Relaxed structures: GeSi11

In GeSi11, one Si atom in 44 (site 3 of 11) was replaced by Al or P. All runs used one cell of 48 atoms, in which the atoms and the lattice relaxed.

Al substituting for Si (site 3 of 11) in GeSi11 (P3m1), 1 in 44, spin-polarized, relaxed in PBEsol (GPAW):
{"group": "P3m1", "cell": {"a": 7.694, "c": 19.129}, "sites": [["Al", "1a", 0, 0, 0.8554], ["Ge", "1a", 0, 0, 0.1876], ["Ge", "3d", 0.5004, 0.0009, 0.189], ["Si", "1a", 0, 0, 0.314], ["Si", "1a", 0, 0, 0.5224], ["Si", "1a", 0, 0, 0.6465], ["Si", "1a", 0, 0, 0.9817], ["Si", "1c", "2/3", "1/3", 0.0189], ["Si", "1c", "2/3", "1/3", 0.1429], ["Si", "1c", "2/3", "1/3", 0.3561], ["Si", "1c", "2/3", "1/3", 0.4796], ["Si", "1c", "2/3", "1/3", 0.6877], ["Si", "1c", "2/3", "1/3", 0.8119], ["Si", "3d", 0.001, 0.5005, 0.9775], ["Si", "3d", 0.0019, 0.501, 0.8532], ["Si", "3d", 0.1663, 0.3327, 0.4799], ["Si", "3d", 0.1664, 0.3327, 0.356], ["Si", "3d", 0.167, 0.3341, 0.0209], ["Si", "3d", 0.1678, 0.3356, 0.144], ["Si", "3d", 0.168, 0.3361, 0.687], ["Si", "3d", 0.1697, 0.3394, 0.8098], ["Si", "3d", 0.5001, 0.0002, 0.315], ["Si", "3d", 0.5002, 0.0004, 0.5211], ["Si", "3d", 0.5004, 0.0008, 0.6448]]}

P substituting for Si (site 3 of 11) in GeSi11 (P3m1), 1 in 44, spin-polarized, relaxed in PBEsol (GPAW):
{"group": "P3m1", "cell": {"a": 7.696, "c": 18.946}, "sites": [["Ge", "1a", 0, 0, 0.1879], ["Ge", "3d", 0.001, 0.5005, 0.1867], ["P", "1a", 0, 0, 0.8523], ["Si", "1a", 0, 0, 0.3151], ["Si", "1a", 0, 0, 0.5219], ["Si", "1a", 0, 0, 0.6468], ["Si", "1a", 0, 0, 0.9755], ["Si", "1c", "2/3", "1/3", 0.0197], ["Si", "1c", "2/3", "1/3", 0.1438], ["Si", "1c", "2/3", "1/3", 0.3554], ["Si", "1c", "2/3", "1/3", 0.4807], ["Si", "1c", "2/3", "1/3", 0.6875], ["Si", "1c", "2/3", "1/3", 0.8115], ["Si", "3d", 0.0001, 0.5001, 0.6476], ["Si", "3d", 0.0004, 0.5002, 0.3144], ["Si", "3d", 0.1657, 0.3314, 0.1422], ["Si", "3d", 0.166, 0.332, 0.6884], ["Si", "3d", 0.1665, 0.333, 0.0172], ["Si", "3d", 0.1668, 0.3336, 0.4809], ["Si", "3d", 0.1668, 0.3336, 0.3558], ["Si", "3d", 0.1673, 0.3346, 0.8131], ["Si", "3d", 0.5001, 0.0002, 0.5224], ["Si", "3d", 0.5008, 0.0016, 0.978], ["Si", "3d", 0.5017, 0.0034, 0.854]]}
